Relaxed structures: Cd2PbO4

In Cd2PbO4, a fraction x of the Cd atoms was replaced by Mg. Every composition used one cell of 14 atoms with 4 of these sites, and the atoms and the lattice relaxed.

Cd2PbO4 (Fd-3m), relaxed in LDA (VASP):
{"group": "Fd-3m", "origin": 2, "cell": {"a": 9.265}, "sites": [["Cd", "16d", 0, 0, 0.5], ["O", "32e", 0.0052, 0.0052, 0.7448], ["Pb", "8a", 0.125, 0.125, 0.125]]}

MgCdPbO4 (Imma), relaxed in LDA (VASP):
{"group": "Imma", "cell": {"a": 6.249, "b": 6.393, "c": 9.054}, "sites": [["Cd", "4d", 0.25, 0.25, 0.75], ["Mg", "4a", 0, 0, 0], ["O", "8h", 0, 0.0031, 0.7726], ["O", "8i", 0.224, 0.25, 0.9996], ["Pb", "4e", 0, 0.25, 0.3705]]}

Mg2PbO4 (Fd-3m), relaxed in LDA (VASP):
{"group": "Fd-3m", "origin": 2, "cell": {"a": 8.652}, "sites": [["Mg", "16d", 0, 0, 0.5], ["O", "32e", 0.0127, 0.0127, 0.7373], ["Pb", "8a", 0.125, 0.125, 0.125]]}
